Relaxed structures: Ga4As3P

One point defect at a time was put into Ga4As3P: As-on-P antisite; Ga interstitial; Cu interstitial. The perfect cell has 32 atoms. Its lattice was held, and the atoms relaxed.

A neutral As-on-P antisite in Ga4As3P (P-43m), 32-atom cell, relaxed in PBE (VASP):
{"group": "I-43m", "cell": {"a": 11.373}, "sites": [["As", "2a", 0, 0, 0], ["As", "24g", 0.0001, 0.251, 0.251], ["Ga", "8c", 0.1262, 0.1262, 0.8738], ["Ga", "24g", 0.1221, 0.1221, 0.3775], ["P", "6b", 0, 0, 0.5]]}

A neutral Ga interstitial in Ga4As3P (P-43m), 32-atom cell, relaxed in PBE (VASP):
{"group": "I-43m", "cell": {"a": 11.373}, "sites": [["As", "12d", 0, 0.25, 0.5], ["As", "12e", 0, 0, 0.252], ["Ga", "2a", 0, 0, 0], ["Ga", "8c", 0.1372, 0.1372, 0.1372], ["Ga", "24g", 0.126, 0.3735, 0.3735], ["P", "8c", 0.2432, 0.2432, 0.7568]]}

A neutral Cu interstitial in Ga4As3P (P-43m), 32-atom cell, relaxed in PBE (VASP):
33
Lattice="-5.6866 5.6866 -5.6866 5.6866 5.6866 -5.6866 -5.6866 -5.6866 -5.6866" pbc="T T T"
Ga -2.869 5.655 -14.191
As -7.119 4.186 -12.791
P -4.261 7.036 -12.8
Ga -8.556 2.729 -11.4
Ga -2.869 2.733 -11.358
Ga -5.619 5.602 -11.442
Ga -2.873 8.419 -11.4
As -7.107 1.345 -9.953
As -1.432 7.02 -9.957
As -1.415 1.333 -9.941
As -4.269 4.187 -9.941
Ga -2.872 -0.058 -8.505
Ga -5.66 2.73 -8.505
Ga 0.027 2.733 -8.501
Ga -2.869 5.629 -8.501
Ga 2.817 5.586 -8.503
Ga -0.016 8.419 -8.503
Cu 2.781 8.383 -8.459
As -7.084 -1.482 -7.084
P -4.26 1.342 -7.121
As -7.102 4.169 -7.105
As -1.42 4.182 -7.116
P -4.253 7.028 -7.113
P 1.406 7.008 -7.093
Ga -5.687 5.67 -5.755
Ga -5.617 -0.015 -5.686
Ga -2.868 2.734 -5.74
Ga -0.002 5.6 -5.685
As -4.268 -1.517 -4.271
As -1.398 1.312 -4.289
As -4.29 4.204 -4.289
As 1.429 4.182 -4.266
Ga 0.053 2.734 -2.818
